Relaxed structures from a DFT study of Y on Si's site in Si3N4 (P63/m)

They can include metastable forms, forms that only their symmetry keeps from distorting, and reference structures, such as a clean host or a free molecule. Many lattices were held, and may come from another functional.

A supercell with the defect (48 N, 35 Si and 1 Y atoms, charge -1), relaxed in r2SCAN:
84
Lattice="3.8027 -6.5864 5.8111 -7.6053 0 5.8111 -3.8027 -6.5864 -5.8111" pbc="T T T"
N -2.802 -8.745 -2.175
N -2.415 -4.578 -2.185
N -6.317 -6.465 -2.107
Si -4.048 -3.963 -2.071
N -1.245 -11.074 -1.096
Si -3.581 -9.297 -0.726
N -5.16 -8.564 -0.705
N -8.992 -6.816 -0.749
N -1.499 -6.742 -0.74
Si -6.212 -5.451 -0.705
Si -1.594 -5.023 -0.73
N -1.387 -1.946 -0.743
N -4.788 -4.471 -0.608
Y -0.396 -10.488 0.732
N -7.6 -8.774 0.709
N -2.716 -8.833 0.731
N 0.046 -8.429 0.75
Si -6.01 -8.108 0.737
Si -8.979 -7.724 0.727
Si -1.401 -7.635 0.735
N -2.39 -4.559 0.745
N -3.798 -2.187 0.733
Si -2.208 -1.495 0.723
N -6.208 -6.392 0.754
Si -3.989 -3.909 0.777
N -3.88 -10.997 2.159
Si -3.591 -9.295 2.186
N -5.171 -8.557 2.184
N -8.982 -6.813 2.206
N -1.522 -6.746 2.209
Si -6.207 -5.44 2.195
Si 1.397 -5.403 2.164
Si -9.147 -5.083 2.186
Si -1.584 -5.031 2.199
N -7.561 -4.389 2.23
N -4.802 -4.433 2.195
N 0.009 -4.369 2.189
Si -7.391 -2.677 2.183
Si 0.212 -2.652 2.179
N -1.375 -1.952 2.183
Si -2.538 -12.075 2.27
N -1.243 -11.09 2.552
Si -7.845 -10.513 3.538
N 1.261 -6.455 3.545
N -6.249 -11.217 3.628
N -2.806 -8.754 3.631
N -0.041 -8.829 3.643
Si 1.548 -8.151 3.595
Si -6.012 -8.112 3.648
Si -1.401 -7.749 3.622
N -6.193 -6.385 3.646
N -2.43 -4.587 3.642
Si -4.012 -3.91 3.619
N -6.585 -2.164 3.63
N -3.804 -2.218 3.604
Si -5.171 -1.166 3.622
N -7.607 -8.793 3.656
Si -8.992 -7.744 3.654
Si -2.218 -1.557 3.655
N -3.761 -10.979 5.034
Si 1.272 -5.488 4.988
N -4.834 -4.362 5.038
Si -5.349 -11.677 5.071
Si -3.592 -9.269 5.081
N -5.16 -8.542 5.09
N -1.429 -6.805 5.082
Si -6.211 -5.393 5.069
Si -1.635 -5.083 5.088
N -7.602 -4.366 5.092
N -0.068 -4.411 5.089
Si -7.401 -2.646 5.08
N -6.039 -11.292 6.534
N -2.78 -8.778 6.537
Si -5.969 -7.998 6.533
Si -1.389 -7.754 6.532
N 1.407 -6.35 6.534
N -6.061 -6.28 6.513
N -2.475 -4.643 6.522
Si -4.026 -3.895 6.481
N -6.597 -2.141 6.535
N -4.826 -4.372 7.897
N -5.158 -8.543 7.979
N -1.42 -6.803 7.978
Si -1.65 -5.083 7.979

A supercell with the defect (120 N, 89 Si and 1 Y atoms, charge -1), relaxed in r2SCAN:
210
Lattice="0 -13.1728 0 -11.408 -6.5864 0 0 0 -14.5277" pbc="T T T"
N -9.845 -17.88 -13.801
N -6.582 -15.367 -13.801
N -3.801 -15.35 -13.801
N -11.35 -14.981 -13.801
Si -9.757 -14.561 -13.801
Si -5.197 -14.334 -13.801
N -2.401 -12.929 -13.801
N -9.833 -12.835 -13.801
N -6.297 -11.235 -13.801
Si -7.842 -10.47 -13.801
Y -0.388 -10.457 -13.801
N -7.595 -8.766 -13.801
N -2.709 -8.829 -13.801
N -10.395 -8.725 -13.801
Si -6.005 -8.098 -13.801
Si -8.974 -7.718 -13.801
Si -1.399 -7.623 -13.801
N -6.189 -6.375 -13.801
N -2.407 -4.564 -13.801
Si -4.001 -3.897 -13.801
Si -2.21 -1.486 -13.801
N -8.957 -15.108 -12.35
Si -5.456 -11.668 -12.351
N -3.884 -10.992 -12.353
N -5.16 -8.549 -12.356
N -4.795 -4.427 -12.353
Si -9.15 -18.258 -12.337
Si -7.393 -15.848 -12.342
N -5.237 -13.389 -12.347
Si -2.533 -12.064 -12.26
Si -10.007 -11.965 -12.338
N -8.636 -10.92 -12.322
Si -3.584 -9.292 -12.344
Si -11.2 -9.231 -12.345
N -8.973 -6.812 -12.32
N -1.512 -6.738 -12.317
Si -6.204 -5.431 -12.344
Si -1.598 -5.022 -12.334
N -7.564 -4.387 -12.295
N 0 -4.363 -12.342
N -1.382 -1.946 -12.34
N -1.242 -11.069 -11.983
N -10.028 -17.79 -10.883
N -6.587 -15.35 -10.886
Si -9.83 -14.695 -10.911
Si -5.189 -14.334 -10.889
N -10.007 -12.959 -10.906
N -6.256 -11.22 -10.883
Si -7.816 -10.479 -10.875
N -10.39 -8.752 -10.884
N -7.585 -8.775 -10.866
N -2.806 -8.754 -10.887
N -0.017 -8.798 -10.892
Si -5.994 -8.104 -10.896
Si -8.973 -7.748 -10.88
Si -1.4 -7.741 -10.9
N -6.173 -6.384 -10.892
N -2.42 -4.578 -10.874
Si -4.021 -3.929 -10.889
N -3.829 -2.225 -10.894
Si -2.242 -1.557 -10.876
N -2.535 -13.045 -10.828
Si -0.24 -10.535 -10.791
N -8.986 -15.142 -9.45
Si -9.194 -18.243 -9.438
Si -7.401 -15.851 -9.444
N -5.232 -13.386 -9.435
Si -10.029 -12.023 -9.444
Si -2.43 -12.038 -9.423
Si -5.397 -11.662 -9.441
N -11.407 -10.981 -9.436
N -8.633 -10.995 -9.433
N -3.805 -10.984 -9.439
Si -11.2 -9.264 -9.439
Si -3.593 -9.269 -9.439
N -5.177 -8.568 -9.437
N -9.007 -6.796 -9.429
N -1.412 -6.796 -9.439
Si -6.226 -5.44 -9.439
Si -1.59 -5.069 -9.437
N -7.602 -4.397 -9.429
N -4.82 -4.431 -9.436
N -1.381 -1.987 -9.433
N -1.012 -11.042 -9.339
N -10.012 -17.786 -7.976
N -11.405 -15.378 -7.981
N -6.593 -15.356 -7.989
Si -9.815 -14.7 -7.993
Si -5.192 -14.336 -7.989
N -9.999 -12.974 -7.991
N -2.416 -12.988 -7.972
N -6.232 -11.209 -7.987
Si -7.817 -10.507 -7.985
Si -0.194 -10.513 -7.952
N -10.393 -8.764 -7.986
N -7.607 -8.792 -7.982
N -2.785 -8.766 -7.987
Si -6.015 -8.118 -7.989
Si -1.38 -7.751 -7.99
Si -8.986 -7.749 -7.986
N -6.195 -6.394 -7.988
N -2.428 -4.624 -7.985
Si -4.013 -3.924 -7.989
N -3.811 -2.208 -7.989
Si -2.22 -1.531 -7.985
Si -9.177 -18.248 -6.537
Si -7.395 -15.856 -6.537
N -8.978 -15.146 -6.537
N -5.222 -13.387 -6.537
Si -10.028 -12.027 -6.537
Si -2.423 -12.031 -6.537
Si -5.394 -11.661 -6.537
N -8.626 -11.009 -6.537
N -3.802 -10.984 -6.537
N -1.017 -11.017 -6.537
Si -11.202 -9.269 -6.537
Si -3.592 -9.268 -6.537
N -5.179 -8.567 -6.537
N -9.009 -6.8 -6.537
N -1.406 -6.801 -6.537
Si -6.218 -5.444 -6.537
Si -1.591 -5.078 -6.537
N -7.59 -4.4 -6.538
N -4.816 -4.427 -6.537
N 0 -4.4 -6.538
N -1.381 -1.987 -6.537
N -10.012 -17.786 -5.098
N -11.405 -15.379 -5.093
N -6.593 -15.356 -5.085
Si -9.815 -14.7 -5.082
Si -5.192 -14.336 -5.085
N -9.999 -12.974 -5.083
N -2.416 -12.988 -5.102
N -6.232 -11.209 -5.087
Si -7.817 -10.507 -5.089
Si -0.195 -10.513 -5.122
N -10.393 -8.764 -5.089
N -7.607 -8.792 -5.092
N -2.785 -8.766 -5.088
Si -6.015 -8.118 -5.085
Si -1.38 -7.751 -5.084
Si -8.986 -7.749 -5.089
N -6.195 -6.394 -5.086
N -2.428 -4.624 -5.089
Si -4.013 -3.924 -5.086
N -3.812 -2.208 -5.085
Si -2.22 -1.531 -5.09
Si -2.43 -12.038 -3.652
N -1.012 -11.042 -3.736
Si -9.194 -18.243 -3.637
Si -7.401 -15.851 -3.63
N -8.986 -15.142 -3.624
N -5.232 -13.386 -3.639
Si -10.029 -12.023 -3.631
Si -5.397 -11.662 -3.633
N -11.407 -10.981 -3.639
N -8.633 -10.995 -3.641
N -3.805 -10.984 -3.636
Si -11.2 -9.264 -3.636
Si -3.593 -9.269 -3.636
N -5.177 -8.568 -3.638
N -9.007 -6.796 -3.645
N -1.412 -6.796 -3.635
Si -6.226 -5.44 -3.635
Si -1.59 -5.069 -3.638
N -7.602 -4.397 -3.646
N -4.82 -4.431 -3.639
N -1.381 -1.987 -3.642
Si -0.24 -10.535 -2.284
N -10.028 -17.79 -2.191
N -6.587 -15.35 -2.188
Si -9.83 -14.695 -2.163
Si -5.189 -14.334 -2.186
N -10.007 -12.959 -2.168
N -2.535 -13.045 -2.246
N -6.256 -11.22 -2.191
Si -7.816 -10.479 -2.2
N -10.39 -8.752 -2.19
N -7.585 -8.775 -2.208
N -2.806 -8.754 -2.187
N -0.017 -8.798 -2.182
Si -5.994 -8.104 -2.179
Si -8.973 -7.748 -2.194
Si -1.4 -7.741 -2.175
N -6.173 -6.384 -2.182
N -2.419 -4.578 -2.201
Si -4.021 -3.929 -2.186
N -3.829 -2.225 -2.18
Si -2.242 -1.557 -2.199
N -1.242 -11.069 -1.092
Si -2.533 -12.064 -0.815
N -8.636 -10.92 -0.753
N -8.974 -6.812 -0.754
N -1.512 -6.738 -0.758
N -7.564 -4.387 -0.78
Si -9.15 -18.258 -0.737
Si -7.393 -15.848 -0.733
N -8.957 -15.108 -0.724
N -5.237 -13.389 -0.728
Si -10.007 -11.965 -0.736
Si -5.456 -11.668 -0.723
N -3.885 -10.992 -0.721
Si -3.584 -9.292 -0.73
Si -11.2 -9.231 -0.729
N -5.16 -8.549 -0.719
Si -6.204 -5.431 -0.73
Si -1.598 -5.022 -0.74
N -4.795 -4.427 -0.721
N 0 -4.363 -0.733
N -1.382 -1.946 -0.735

A supercell with the defect (48 N, 35 Si and 1 Y atoms, charge -1), relaxed in HSE06:
84
Lattice="3.7991 -6.5802 5.8041 -7.5982 0 5.8041 -3.7991 -6.5802 -5.8041" pbc="T T T"
N -2.799 -8.739 -2.172
N -2.416 -4.577 -2.182
N -6.313 -6.465 -2.106
Si -4.05 -3.964 -2.069
N -1.247 -11.068 -1.09
Si -3.576 -9.293 -0.725
N -5.155 -8.562 -0.705
N -8.985 -6.812 -0.748
N -1.497 -6.738 -0.739
Si -6.21 -5.452 -0.705
Si -1.595 -5.02 -0.73
N -1.386 -1.95 -0.742
N -4.787 -4.473 -0.608
Y -0.398 -10.478 0.731
N -7.594 -8.77 0.708
N -2.713 -8.827 0.73
N 0.045 -8.427 0.749
Si -6.005 -8.106 0.736
Si -8.97 -7.719 0.726
Si -1.399 -7.63 0.734
N -2.391 -4.559 0.744
N -3.796 -2.19 0.732
Si -2.207 -1.501 0.722
N -6.204 -6.392 0.753
Si -3.989 -3.909 0.776
N -3.878 -10.99 2.156
Si -3.586 -9.291 2.184
N -5.166 -8.554 2.181
N -8.974 -6.809 2.203
N -1.52 -6.742 2.206
Si -6.205 -5.441 2.192
Si 1.392 -5.403 2.163
Si -9.141 -5.081 2.183
Si -1.585 -5.028 2.196
N -7.556 -4.389 2.227
N -4.801 -4.434 2.192
N 0.008 -4.369 2.187
Si -7.383 -2.679 2.18
Si 0.213 -2.654 2.176
N -1.374 -1.956 2.179
Si -2.54 -12.07 2.266
N -1.245 -11.084 2.544
Si -7.843 -10.507 3.534
N 1.257 -6.456 3.542
N -6.247 -11.21 3.624
N -0.043 -8.826 3.639
N -2.803 -8.748 3.627
Si 1.545 -8.15 3.591
Si -6.008 -8.111 3.643
Si -8.983 -7.74 3.649
Si -1.398 -7.744 3.618
N -6.19 -6.384 3.641
N -2.431 -4.586 3.637
Si -4.012 -3.911 3.614
N -6.578 -2.165 3.626
N -3.802 -2.22 3.599
Si -2.217 -1.563 3.65
Si -5.166 -1.167 3.618
N -7.601 -8.79 3.651
N -3.759 -10.972 5.028
Si 1.267 -5.49 4.983
N -4.832 -4.363 5.032
Si -5.346 -11.668 5.065
Si -3.588 -9.263 5.075
N -5.155 -8.538 5.084
N -1.428 -6.801 5.076
Si -6.209 -5.393 5.063
Si -1.635 -5.08 5.082
N -7.597 -4.365 5.085
N -0.069 -4.411 5.084
Si -7.393 -2.648 5.073
N -6.041 -11.285 6.526
N -2.777 -8.773 6.529
Si -5.963 -7.995 6.526
Si -1.387 -7.749 6.524
N 1.402 -6.352 6.526
N -6.058 -6.278 6.506
N -2.476 -4.643 6.515
Si -4.026 -3.895 6.473
N -6.59 -2.142 6.527
N -4.825 -4.373 7.889
N -5.153 -8.54 7.969
N -1.419 -6.799 7.968
Si -1.651 -5.079 7.97

A supercell with the defect (48 N, 35 Si and 1 Y atoms, charge -1), relaxed in PBEsol:
84
Lattice="3.8129 -6.6042 5.8211 -7.6259 0 5.8211 -3.8129 -6.6042 -5.8211" pbc="T T T"
N -2.8 -8.767 -2.179
N -2.43 -4.585 -2.188
N -6.341 -6.499 -2.112
Si -4.072 -3.977 -2.075
N -1.268 -11.102 -1.094
Si -3.576 -9.331 -0.728
N -5.165 -8.6 -0.706
N -9.017 -6.824 -0.749
N -1.498 -6.755 -0.74
Si -6.238 -5.478 -0.709
Si -1.604 -5.029 -0.73
N -1.383 -1.964 -0.745
N -4.812 -4.493 -0.609
Y -0.42 -10.521 0.733
N -2.711 -8.862 0.732
N -7.622 -8.801 0.709
Si -6.022 -8.145 0.738
Si -8.996 -7.737 0.728
Si -1.397 -7.656 0.737
N -2.403 -4.566 0.746
N -3.808 -2.198 0.734
Si -2.209 -1.516 0.724
N 0.046 -8.473 0.754
N -6.232 -6.423 0.754
Si -4.012 -3.922 0.779
N -3.895 -11.031 2.16
Si -3.587 -9.328 2.19
N -5.177 -8.591 2.187
N -9.005 -6.821 2.209
N -1.522 -6.76 2.211
Si -6.236 -5.469 2.197
Si 1.394 -5.431 2.172
Si -9.182 -5.086 2.189
Si -1.592 -5.037 2.203
N -4.829 -4.452 2.197
N -7.585 -4.404 2.234
N 0.01 -4.386 2.195
Si -7.398 -2.69 2.187
Si 0.226 -2.666 2.183
N -1.371 -1.971 2.186
Si -2.559 -12.124 2.271
N -1.266 -11.12 2.552
Si -7.88 -10.54 3.546
N -6.277 -11.242 3.635
N -2.803 -8.776 3.638
Si 1.557 -8.192 3.602
Si -1.394 -7.765 3.627
N 1.257 -6.491 3.552
N -2.446 -4.595 3.647
Si -4.038 -3.924 3.623
N -6.59 -2.171 3.636
N -3.815 -2.228 3.608
Si -5.176 -1.162 3.629
N -0.042 -8.859 3.652
N -7.628 -8.819 3.662
Si -6.024 -8.149 3.653
Si -9.009 -7.759 3.66
N -6.217 -6.417 3.652
Si -2.219 -1.581 3.661
N -3.774 -11.012 5.04
Si 1.263 -5.52 4.999
N -4.862 -4.379 5.046
Si -5.373 -11.697 5.08
Si -3.59 -9.298 5.089
N -5.167 -8.577 5.099
N -1.428 -6.817 5.091
Si -6.239 -5.422 5.079
Si -1.647 -5.09 5.097
N -7.624 -4.381 5.102
N -0.072 -4.428 5.1
Si -7.408 -2.659 5.088
N -6.078 -11.308 6.545
N -2.777 -8.804 6.548
Si -5.981 -8.038 6.546
Si -1.384 -7.77 6.543
N 1.407 -6.383 6.545
N -6.08 -6.312 6.526
N -2.494 -4.654 6.533
Si -4.052 -3.906 6.49
N -6.604 -2.148 6.546
N -4.853 -4.387 7.912
N -5.164 -8.578 7.993
N -1.419 -6.814 7.992
Si -1.663 -5.088 7.993
